Crystal record: Mg2PbSnS4 (Cmmm)

Mg2PbSnS4 was derived from Pb3SnTe4 (Cmmm; itself made from PbTe by substitution) by replacing Te by S, then replacing 66.7% of the Pb by Hg in an ordered pattern, then replacing Hg by Mg.

How was it computed?
We optimised the atoms and lattice with plane-wave r2SCAN in our DFT code, keeping the symmetry. For comparison we relaxed it with PBEsol (our DFT code) and the machine-learned potential PET-OMAD-S.

Computing times, on virtual CPUs of a shared Intel Xeon (Granite Rapids) server
Method | k-points | One run
r2SCAN (our DFT code) | 6×6×10 | 3.5 min on 1 CPU
r2SCAN (VASP) | 6×6×10 | not given
PBEsol (our DFT code) | 6×6×10 | 1.9 min on 1 CPU
PET-OMAD-S | n/a | under 1 s on 1 CPU
One run is the wall time to compute the 8-atom cell from scratch, at fixed geometry with those k-points, plus any analysis of its bands, orbitals and charges, which differs between methods.

A machine-learned potential finds that this structure, once disturbed, distorts and gains at least 40 meV per atom. The formation energy's elemental references include the S8 molecule.

Where are the atoms?
The crystal is orthorhombic (Cmmm). Its primitive cell in JSON:
{"lattice_angstrom": [[3.9725, -5.6078, 0.0], [3.9725, 5.6078, 0.0], [0.0, 0.0, 3.9711]], "species": ["Sn", "S", "S", "S", "S", "Mg", "Mg", "Pb"], "fractional": [[0.5, 0.5, 0.5], [0.2567, 0.2567, 0.0], [0.2532, 0.7468, 0.5], [0.7468, 0.2532, 0.5], [0.7433, 0.7433, 0.0], [0.0, 0.5, 0.0], [0.5, 0.0, 0.0], [0.0, 0.0, 0.5]]}

What does the calculation predict?
Formation energy (eV/atom): r2SCAN gives −0.964, PBEsol gives −0.872, PET-OMAD-S gives −0.872
Volume per atom (Å³): r2SCAN gives 22.12, PBEsol gives 21.57, PET-OMAD-S gives 21.53
Bulk modulus (GPa): PET-OMAD-S gives 63
Highest TO phonon at Γ (cm⁻¹): PBEsol gives 273, PET-OMAD-S gives 271

It has no band gap in r2SCAN.

What is known of its stability?
At 0 K, PBEsol finds a vibration that is very soft or unstable.